Relaxed structures: SnMoO5

Hydrostatic pressure was applied to SnMoO5. The atoms and the lattice relaxed at each pressure.

SnMoO5 (Amm2), at 5 GPa, relaxed in PBEsol:
{"group": "Amm2", "cell": {"a": 3.768, "b": 3.754, "c": 13.379}, "sites": [["Mo", "2a", 0, 0, 0.6415], ["O", "2a", 0, 0, 0.1696], ["O", "2a", 0, 0, 0.5115], ["O", "2a", 0, 0, 0.7965], ["O", "2b", 0.5, 0, 0.3801], ["O", "2b", 0.5, 0, 0.6491], ["Sn", "2a", 0, 0, 0.3518]]}

SnMoO5 (Amm2), at 10 GPa, relaxed in PBEsol:
{"group": "Amm2", "cell": {"a": 3.746, "b": 3.727, "c": 13.22}, "sites": [["Mo", "2a", 0, 0, 0.6414], ["O", "2a", 0, 0, 0.1701], ["O", "2a", 0, 0, 0.5103], ["O", "2a", 0, 0, 0.7969], ["O", "2b", 0.5, 0, 0.3804], ["O", "2b", 0.5, 0, 0.6492], ["Sn", "2a", 0, 0, 0.3516]]}

SnMoO5 (Amm2), at 15 GPa, relaxed in PBEsol:
{"group": "Amm2", "cell": {"a": 3.725, "b": 3.701, "c": 13.094}, "sites": [["Mo", "2a", 0, 0, 0.8588], ["O", "2a", 0, 0, 0.3294], ["O", "2a", 0, 0, 0.7028], ["O", "2a", 0, 0, 0.9906], ["O", "2b", 0.5, 0, 0.1188], ["O", "2b", 0.5, 0, 0.8508], ["Sn", "2a", 0, 0, 0.1487]]}
